Crystal record: HfMoSn (I4mm)

HfMoSn was derived from HfNbSn (I4mm) by replacing Nb by Mo.

Method
Our DFT code relaxed the cell in r2SCAN, with our DFT code's soft PAW datasets, plane waves to 500 eV, Gaussian smearing of 0.1 eV. A copy was also relaxed with PBEsol (our DFT code), the machine-learned potential PET-OMat-S and LDA (VASP).

Computing times, on virtual CPUs of a shared Intel Xeon server
Method | k-points | One run
r2SCAN (our DFT code) | 11×11×11 | 2.5 min on 1 CPU
PBEsol (our DFT code) | 11×11×11 | 77 s on 1 CPU
LDA (VASP) | 11×11×11 | not given
OFR2 (VASP) | 11×11×11 | not given
r2SCAN+SOC (our DFT code) | 11×11×11 | 2.8 min on 1 CPU
HSE06 (our DFT code) | 10×10×10 | 78 s on 6 CPUs
PET-OMat-S | n/a | under 1 s on 1 CPU
PBEsol+DMFT (w2dynamics) | 16×16×16 | not given
One run is the wall time to compute the 3-atom cell from scratch, at fixed geometry with those k-points, plus any analysis of its bands, orbitals and charges, which differs between methods. DMFT's k-points and times are for primitive cells, which can have fewer atoms, and one run covers its bands and all the iterations of its loop.

Properties
Property | Method and value
Formation energy (eV/atom) | r2SCAN gives −0.184, PBEsol gives −0.210, PET-OMat-S gives −0.159, LDA gives −0.219
Volume per atom (Å³) | r2SCAN gives 19.19, PBEsol gives 18.78, PET-OMat-S gives 19.43, LDA gives 18.42
Bulk modulus (GPa) | PBEsol gives 159, PET-OMat-S gives 143
Shear modulus (GPa) | PBEsol gives 84, PET-OMat-S gives 76
Debye temperature from elasticity (K) | PBEsol gives 336, PET-OMat-S gives 321
Highest TO phonon at Γ (cm⁻¹) | PBEsol gives 200, PET-OMat-S gives 194

It has no band gap in r2SCAN. Dynamical mean-field theory (PBEsol+DMFT in w2dynamics; U = 3.2 eV and J = 0.53 eV on Mo d) describes the paramagnet at 600 K. Such results depend on U and J. The paramagnet is a Fermi liquid. It has a mass enhancement of 1.1 and no large unscreened d moment.

Stability
At 0 K, PBEsol finds no imaginary vibration at the zone centre.

Structure
data_HfMoSn
_symmetry_space_group_name_H-M 'I4mm'
_symmetry_Int_Tables_number 107
_cell_length_a 3.545
_cell_length_b 3.545
_cell_length_c 9.165
_cell_angle_alpha 90
_cell_angle_beta 90
_cell_angle_gamma 90
loop_
_atom_site_label
_atom_site_fract_x
_atom_site_fract_y
_atom_site_fract_z
Mo1 0 0 0.6606
Sn1 0 0 0.323
Hf1 0 0 0.0048